Relaxed structures: SrNiGe2

Films of SrNiGe2 with (11-20) faces were cut to different thicknesses. Each has the bulk's composition, and bare surfaces. Indices refer to the conventional cell of the ordered crystal (R-3m). The in-plane lattice was held at the bulk's, and all atoms relaxed.

The (11-20) surface of SrNiGe2 (R-3m), 4.0 Å film, relaxed in r2SCAN:
8
Lattice="6.2012 0.0242 0 -2.644 6.4597 0 0 0 15.0061" pbc="T T F"
Sr -1.322 3.23 6.437
Ge 1.663 1.876 6.468
Ge 1.894 4.608 6.468
Ni 3.101 0.012 6.608
Ni 1.779 3.242 8.398
Ge 3.216 1.378 8.538
Ge 0.341 5.106 8.538
Sr 0 0 8.569

The (11-20) surface of SrNiGe2 (R-3m), 4.0 Å film, relaxed in PBEsol:
8
Lattice="6.115 -0.0001 0 -2.6324 6.4314 0 0 0 15.0061" pbc="T T F"
Ge 1.636 1.853 6.445
Ge 1.846 4.578 6.445
Sr -1.316 3.216 6.458
Ni 3.057 0 6.622
Ni 1.741 3.216 8.384
Sr 0 0 8.548
Ge 3.163 1.362 8.561
Ge 0.32 5.069 8.561

The (11-20) surface of SrNiGe2 (R-3m), 4.0 Å film, relaxed in r2SCAN+rVV10:
8
Lattice="6.1623 0.0158 0 -2.6361 6.4404 0 0 0 15.0061" pbc="T T F"
Sr -1.318 3.22 6.426
Ge 1.651 1.866 6.463
Ge 1.875 4.59 6.463
Ni 3.081 0.008 6.61
Ni 1.763 3.228 8.396
Ge 3.193 1.37 8.543
Ge 0.333 5.086 8.543
Sr 0 0 8.58

The (11-20) surface of SrNiGe2 (R-3m), 6.0 Å film, relaxed in r2SCAN:
12
Lattice="6.2012 0.0242 0 -2.644 6.4597 0 0 0 17.0122" pbc="T T F"
Sr -1.322 3.23 6.257
Ge 1.689 1.939 6.458
Ge 1.868 4.545 6.458
Ni 3.101 0.012 6.735
Sr 0 0 8.506
Ge 3.4 1.535 8.506
Ni 1.779 3.242 8.506
Ge 0.157 4.949 8.506
Ni 3.101 0.012 10.277
Ge 1.689 1.939 10.555
Ge 1.868 4.545 10.555
Sr -1.322 3.23 10.756

The (11-20) surface of SrNiGe2 (R-3m), 6.0 Å film, relaxed in PBEsol:
12
Lattice="6.115 -0.0001 0 -2.6324 6.4314 0 0 0 17.0122" pbc="T T F"
Sr -1.316 3.216 6.278
Ge 1.653 1.914 6.456
Ge 1.83 4.517 6.456
Ni 3.057 0 6.726
Sr 0 0 8.506
Ge 3.358 1.512 8.506
Ni 1.741 3.216 8.506
Ge 0.124 4.919 8.506
Ni 3.057 0 10.286
Ge 1.653 1.914 10.556
Ge 1.83 4.517 10.556
Sr -1.316 3.216 10.734

The (11-20) surface of SrNiGe2 (R-3m), 6.0 Å film, relaxed in r2SCAN+rVV10:
12
Lattice="6.1623 0.0158 0 -2.6361 6.4404 0 0 0 17.0122" pbc="T T F"
Sr -1.318 3.22 6.255
Ge 1.675 1.928 6.459
Ge 1.851 4.529 6.459
Ni 3.081 0.008 6.733
Sr 0 0 8.506
Ge 3.382 1.525 8.506
Ni 1.763 3.228 8.506
Ge 0.144 4.931 8.506
Ni 3.081 0.008 10.279
Ge 1.675 1.928 10.553
Ge 1.851 4.529 10.553
Sr -1.318 3.22 10.757

The (11-20) surface of SrNiGe2 (R-3m), 8.0 Å film, relaxed in r2SCAN:
16
Lattice="6.2012 0.0242 0 -2.644 6.4597 0 0 0 19.0183" pbc="T T F"
Sr -1.322 3.23 6.306
Ge 1.735 1.939 6.439
Ge 1.822 4.545 6.439
Ni 3.101 0.012 6.638
Sr 0 0 8.366
Ge 3.363 1.432 8.521
Ge 0.194 5.052 8.521
Ni 1.779 3.242 8.554
Ni 3.101 0.012 10.464
Ge 1.516 1.822 10.497
Ge 2.041 4.662 10.497
Sr -1.322 3.23 10.652
Ni 1.779 3.242 12.38
Ge 3.144 1.315 12.58
Ge 0.413 5.169 12.58
Sr 0 0 12.713

The (11-20) surface of SrNiGe2 (R-3m), 8.0 Å film, relaxed in PBEsol:
16
Lattice="6.115 -0.0001 0 -2.6324 6.4314 0 0 0 19.0183" pbc="T T F"
Sr -1.316 3.216 6.343
Ge 1.701 1.915 6.435
Ge 1.782 4.516 6.435
Ni 3.057 0 6.645
Sr 0 0 8.371
Ge 3.325 1.408 8.534
Ni 1.741 3.216 8.541
Ge 0.158 5.024 8.534
Ni 3.057 0 10.478
Ge 1.474 1.808 10.484
Ge 2.009 4.623 10.484
Sr -1.316 3.216 10.648
Ni 1.741 3.216 12.374
Ge 3.098 1.301 12.584
Ge 0.385 5.131 12.584
Sr 0 0 12.676

The (11-20) surface of SrNiGe2 (R-3m), 8.0 Å film, relaxed in r2SCAN+rVV10:
16
Lattice="6.1623 0.0158 0 -2.6361 6.4404 0 0 0 19.0183" pbc="T T F"
Sr -1.318 3.22 6.307
Ge 1.721 1.929 6.438
Ge 1.805 4.527 6.438
Ni 3.081 0.008 6.642
Sr 0 0 8.37
Ge 3.344 1.422 8.526
Ge 0.183 5.034 8.526
Ni 1.763 3.228 8.551
Ni 3.081 0.008 10.467
Ge 1.501 1.814 10.493
Ge 2.026 4.642 10.493
Sr -1.318 3.22 10.648
Ni 1.763 3.228 12.376
Ge 3.123 1.307 12.58
Ge 0.403 5.149 12.58
Sr 0 0 12.712
